Relaxed structures: TiMo3

In TiMo3, one Ti atom in 8 was replaced by Sc or Ta. All runs used one cell of 32 atoms, in which the atoms and the lattice relaxed.

TiMo3 (Fm-3m), relaxed in r2SCAN+SOC:
{"group": "Fm-3m", "cell": {"a": 6.291}, "sites": [["Mo", "4b", 0, 0, 0.5], ["Mo", "8c", 0.25, 0.25, 0.25], ["Ti", "4a", 0, 0, 0]]}

TiMo3 (Fm-3m), relaxed in HISS:
{"group": "Fm-3m", "cell": {"a": 6.251}, "sites": [["Mo", "4b", 0, 0, 0.5], ["Mo", "8c", 0.25, 0.25, 0.25], ["Ti", "4a", 0, 0, 0]]}

Sc substituting for Ti in TiMo3 (Fm-3m), 1 in 8, relaxed in r2SCAN:
{"group": "Fm-3m", "cell": {"a": 12.609}, "sites": [["Mo", "8c", 0.25, 0.25, 0.25], ["Mo", "24e", 0, 0, 0.2505], ["Mo", "32f", 0.1246, 0.1246, 0.3754], ["Mo", "32f", 0.1267, 0.1267, 0.1267], ["Sc", "4a", 0, 0, 0], ["Ti", "4b", 0, 0, 0.5], ["Ti", "24d", 0, 0.25, 0.25]]}

Sc substituting for Ti in TiMo3 (Fm-3m), 1 in 8, relaxed in PBEsol:
{"group": "Fm-3m", "cell": {"a": 12.514}, "sites": [["Mo", "8c", 0.25, 0.25, 0.25], ["Mo", "24e", 0, 0, 0.2505], ["Mo", "32f", 0.1247, 0.1247, 0.3753], ["Mo", "32f", 0.1266, 0.1266, 0.1266], ["Sc", "4a", 0, 0, 0], ["Ti", "4b", 0, 0, 0.5], ["Ti", "24d", 0, 0.25, 0.25]]}

Sc substituting for Ti in TiMo3 (Fm-3m), 1 in 8, relaxed in r2SCAN+SOC:
{"group": "Fm-3m", "cell": {"a": 12.61}, "sites": [["Mo", "8c", 0.25, 0.25, 0.25], ["Mo", "24e", 0, 0, 0.2505], ["Mo", "32f", 0.1246, 0.1246, 0.3754], ["Mo", "32f", 0.1267, 0.1267, 0.1267], ["Sc", "4a", 0, 0, 0], ["Ti", "4b", 0, 0, 0.5], ["Ti", "24d", 0, 0.25, 0.25]]}

Sc substituting for Ti in TiMo3 (Fm-3m), 1 in 8, relaxed in HISS:
{"group": "Fm-3m", "cell": {"a": 12.534}, "sites": [["Mo", "8c", 0.25, 0.25, 0.25], ["Mo", "24e", 0, 0, 0.2504], ["Mo", "32f", 0.1245, 0.1245, 0.3755], ["Mo", "32f", 0.1269, 0.1269, 0.1269], ["Sc", "4a", 0, 0, 0], ["Ti", "4b", 0, 0, 0.5], ["Ti", "24d", 0, 0.25, 0.25]]}

Sc substituting for Ti in TiMo3 (Fm-3m), 1 in 8, relaxed in HSE06:
{"group": "Fm-3m", "cell": {"a": 12.553}, "sites": [["Mo", "8c", 0.25, 0.25, 0.25], ["Mo", "24e", 0, 0, 0.2505], ["Mo", "32f", 0.1245, 0.1245, 0.3755], ["Mo", "32f", 0.1269, 0.1269, 0.1269], ["Sc", "4a", 0, 0, 0], ["Ti", "4b", 0, 0, 0.5], ["Ti", "24d", 0, 0.25, 0.25]]}

Ta substituting for Ti in TiMo3 (Fm-3m), 1 in 8, relaxed in r2SCAN:
{"group": "Fm-3m", "cell": {"a": 12.602}, "sites": [["Mo", "8c", 0.25, 0.25, 0.25], ["Mo", "24e", 0, 0, 0.2511], ["Mo", "32f", 0.125, 0.125, 0.375], ["Mo", "32f", 0.1253, 0.1253, 0.1253], ["Ta", "4a", 0, 0, 0], ["Ti", "4b", 0, 0, 0.5], ["Ti", "24d", 0, 0.25, 0.25]]}

Ta substituting for Ti in TiMo3 (Fm-3m), 1 in 8, relaxed in PBEsol:
{"group": "Fm-3m", "cell": {"a": 12.51}, "sites": [["Mo", "8c", 0.25, 0.25, 0.25], ["Mo", "24e", 0, 0, 0.251], ["Mo", "32f", 0.125, 0.125, 0.375], ["Mo", "32f", 0.1255, 0.1255, 0.1255], ["Ta", "4a", 0, 0, 0], ["Ti", "4b", 0, 0, 0.5], ["Ti", "24d", 0, 0.25, 0.25]]}

Ta substituting for Ti in TiMo3 (Fm-3m), 1 in 8, relaxed in r2SCAN+SOC:
{"group": "Fm-3m", "cell": {"a": 12.602}, "sites": [["Mo", "8c", 0.25, 0.25, 0.25], ["Mo", "24e", 0, 0, 0.251], ["Mo", "32f", 0.125, 0.125, 0.375], ["Mo", "32f", 0.1253, 0.1253, 0.1253], ["Ta", "4a", 0, 0, 0], ["Ti", "4b", 0, 0, 0.5], ["Ti", "24d", 0, 0.25, 0.25]]}

Ta substituting for Ti in TiMo3 (Fm-3m), 1 in 8, relaxed in HISS:
{"group": "Fm-3m", "cell": {"a": 12.522}, "sites": [["Mo", "8c", 0.25, 0.25, 0.25], ["Mo", "24e", 0, 0, 0.2511], ["Mo", "32f", 0.125, 0.125, 0.375], ["Mo", "32f", 0.1254, 0.1254, 0.1254], ["Ta", "4a", 0, 0, 0], ["Ti", "4b", 0, 0, 0.5], ["Ti", "24d", 0, 0.25, 0.25]]}

Ta substituting for Ti in TiMo3 (Fm-3m), 1 in 8, relaxed in HSE06:
{"group": "Fm-3m", "cell": {"a": 12.544}, "sites": [["Mo", "8c", 0.25, 0.25, 0.25], ["Mo", "24e", 0, 0, 0.2511], ["Mo", "32f", 0.125, 0.125, 0.375], ["Mo", "32f", 0.1254, 0.1254, 0.1254], ["Ta", "4a", 0, 0, 0], ["Ti", "4b", 0, 0, 0.5], ["Ti", "24d", 0, 0.25, 0.25]]}
